Computed properties of Ga6SbPSe4 (C2/m)

Ga6SbPSe4 was modelled from Ga6SbPTe4 (C2/m; itself made from In3SbTe2 by substitution) by replacing Te by Se.

VASP relaxed the cell in PBE, with PBE PAW potentials (P, Ga_d, Se, Sb), a 450 eV cutoff, Gaussian smearing of 0.1 eV. A copy was also relaxed with the machine-learned potential PET-MAD-S 1.6.

Computing times, on virtual CPUs of a shared server
Method | k-points | One run
PBE (VASP) | 9×9×3 | not given
rSCAN (GPAW) | 9×9×3 | 8.7 min on 8 CPUs
PET-MAD-S 1.6 | n/a | under 1 s on 1 CPU
One run is the wall time to compute the 12-atom cell from scratch, at fixed geometry with those k-points, plus any analysis of its bands, orbitals and charges, which differs between methods.

The density of states is a broadened average over interpolated bands, and can be 20% or more from the value at the Fermi level itself. The formation energy's elemental references include orthorhombic P.

The crystal is monoclinic (C2/m). Its primitive cell in POSCAR format:
Ga6SbPSe4
1.0
6.55 -1.9273 0.1462
6.55 1.9273 0.1462
-4.683 0 9.9023
P Ga Sb Se
1 6 1 4
Direct
0 0 0.5
0.9842 0.9842 0.7292
0.3547 0.3547 0.4257
0.6453 0.6453 0.5743
0.0158 0.0158 0.2708
0.3233 0.3233 0.9042
0.6767 0.6767 0.0958
0 0 0
0.3277 0.3277 0.6591
0.6723 0.6723 0.3409
0.3277 0.3277 0.1665
0.6723 0.6723 0.8335

Property | PBE | PET-MAD-S 1.6
Formation energy (eV/atom) | −0.268 | −0.291
Volume per atom (Å³) | 21.05 | 20.24
Bulk modulus (GPa) | n/a | 58
Density of states within 0.4 eV of E_F (states/eV per atom) | 0.31 | n/a

It has no band gap in PBE. Local-orbital PBE in the program CP2K has no result, as its relaxation didn't settle in 14 steps.

At 0 K, PET-MAD-S 1.6 finds no imaginary vibration in a supercell of 48 atoms.